LaCoGa3 (I4mm)

LaCoGa3 was derived from LaCoSi3 (I4mm) by replacing Si by Ga.

We optimised the atoms and lattice with plane-wave r2SCAN in our DFT code, keeping the symmetry. For comparison we relaxed it with PBEsol (our DFT code).

Computing times, on virtual CPUs of a shared AMD EPYC server
Method | k-points | One run
r2SCAN (our DFT code) | 10×10×10 | 71 s on 1 CPU
PBEsol (our DFT code) | 10×10×10 | 45 s on 1 CPU
MS1 (VASP) | 10×10×10 | not given
LAK (VASP) | 10×10×10 | not given
HSE06 (our DFT code) | 8×8×8 | 53 s on 6 CPUs
PBEsol+DMFT (w2dynamics) | 12×12×12 | not given
One run is the wall time to compute the 5-atom cell from scratch, at fixed geometry with those k-points, plus any analysis of its bands, orbitals and charges, which differs between methods. DMFT's k-points and times are for primitive cells, which can have fewer atoms, and one run covers its bands and all the iterations of its loop.

The properties listed below are for a state with no moment on Co. The plasma energy is the unscreened one, from the bands' slopes on the Fermi surface, which was sampled on a fine grid of its own, and not on the k-mesh. It is not the plasmon's energy, which is shifted by transitions between bands. Among metals that have been measured, Drude fits to optical data mostly come within 10% of such values for simple and noble metals. They are up to about 40% lower for transition metals and their compounds, and lower still for strongly correlated ones. The mean over directions is a root mean square. The resistivity is only the part that phonons cause in a perfect, ordered crystal, by the Boltzmann equation with harmonic phonons and no thermal expansion. In tests, half of 74 compounds measured 1.1 to 2 times r2SCAN's value, or 1.2 to 2.1 times PBEsol's, in part from their defects. A quarter measured more, carbides often several times as much, and a few about a third less than was computed. The mean over directions is the inverse of the mean conductivity, and is near a polycrystal's value.

Property | Method and value
Formation energy (eV/atom) | r2SCAN gives −0.484, PBEsol gives −0.522
Volume per atom (Å³) | r2SCAN gives 18.74, PBEsol gives 18.27
Resistivity from phonons at 300 K (mean over directions), in μΩ cm | r2SCAN gives 48.4, PBEsol gives 47.7
Drude plasma energy (mean over directions), in eV | r2SCAN gives 4.13, PBEsol gives 4.09

It has no band gap in r2SCAN. It has none in HSE06 either. Dynamical mean-field theory (PBEsol+DMFT in w2dynamics; U = 7.3 eV and J = 0.88 eV on Co d; no 4f states) describes the paramagnet at 600 K. Such results depend on U and J. The paramagnet is a Fermi liquid. It has a mass enhancement of 1.3 and no large unscreened d moment.

At 0 K, r2SCAN finds no imaginary vibration in a supercell of 320 atoms.

Tetragonal, I4mm (No. 107), with a = 4.281 Å, c = 10.225 Å
Ga 2a (0, 0, 0.4207), 4b (0, 1/2, 0.2546)
Co 2a (0, 0, 0.6484)
La 2a (0, 0, 0.0118)